Crystal record: HfRh4Cu2Si (P4/mmm)

This crystal was derived from HfRh4Zn2Si (P4/mmm) by replacing Zn by Cu.

Our DFT code relaxed the cell in r2SCAN, with our DFT code's soft PAW datasets, plane waves to 500 eV, Gaussian smearing of 0.1 eV. A copy was also relaxed with the hybrid HSE06 (our DFT code), PBEsol (our DFT code) and the hybrid HSEsol+SOC (our DFT code).

Computing times, on virtual CPUs of a shared AMD EPYC server
Method | k-points | One run
r2SCAN (our DFT code) | 8×8×6 | 53 s on 1 CPU
PBEsol (our DFT code) | 8×8×6 | 40 s on 1 CPU
rMS-RPBEl (VASP) | 8×8×6 | not given
r2SCAN+SOC (our DFT code) | 8×8×6 | 4.1 min on 4 CPUs
HSE06 (our DFT code) | 7×7×5 | 38 s on 4 CPUs
HSEsol+SOC (our DFT code) | 7×7×5 | 84 s on 16 CPUs
One run is the wall time to compute the 8-atom cell from scratch, at fixed geometry with those k-points, plus any analysis of its bands, orbitals and charges, which differs between methods.

HSE06 tends to make a metal's bands too wide and its moments too large, so a GGA is often nearer to measurement. HSEsol+SOC tends to make a metal's bands too wide and its moments too large, so a GGA is often nearer to measurement. HSEsol is HSE06's screened hybrid on PBEsol in place of PBE. The density of states is a broadened average over interpolated bands, and can be 20% or more from the value at the Fermi level itself.

data_HfRh4Cu2Si
_symmetry_space_group_name_H-M 'P4/mmm'
_symmetry_Int_Tables_number 123
_cell_length_a 4.17
_cell_length_b 4.17
_cell_length_c 6.258
_cell_angle_alpha 90
_cell_angle_beta 90
_cell_angle_gamma 90
loop_
_atom_site_label
_atom_site_fract_x
_atom_site_fract_y
_atom_site_fract_z
Si1 0.5 0.5 0.5
Cu1 0 0 0.5
Cu2 0.5 0.5 0
Rh1 0 0.5 0.2725
Hf1 0 0 0

At 0 K, PBEsol finds no imaginary vibration at the zone centre.

Formation energy (eV/atom): r2SCAN gives −0.630, HSE06 gives −0.768, PBEsol gives −0.604
Volume per atom (Å³): r2SCAN gives 13.60, HSE06 gives 13.58, PBEsol gives 13.43, HSEsol+SOC gives 13.24
Bulk modulus (GPa): r2SCAN gives 223, HSE06 gives 220, PBEsol gives 228
Density of states at E_F (states/eV per atom): r2SCAN gives 0.52, HSE06 gives 0.32, PBEsol gives 0.57, HSEsol+SOC gives 0.31
Shear modulus (GPa): r2SCAN gives 78, HSE06 gives 83, PBEsol gives 77
Debye temperature from elasticity (K): r2SCAN gives 367, HSE06 gives 377, PBEsol gives 363

It has no band gap in r2SCAN, and the states at the Fermi level are mainly Rh d. It has none in HSE06 or HSEsol+SOC either.